Relaxed structures: HfO2

In HfO2, every Hf atom was replaced by Ti, Zr or W. Each began in the structure of HfO2, and the atoms and the lattice relaxed within its symmetry.

TiO2 (P21/c), held on the lattice of HfO2, relaxed in PBE (VASP):
{"group": "P2_1/c", "cell": {"a": 5.141, "b": 5.189, "c": 5.326, "beta": 99.7}, "sites": [["O", "4e", 0.0479, 0.1904, 0.8864], ["O", "4e", 0.4935, 0.7085, 0.888], ["Ti", "4e", 0.2597, 0.0866, 0.237]]}
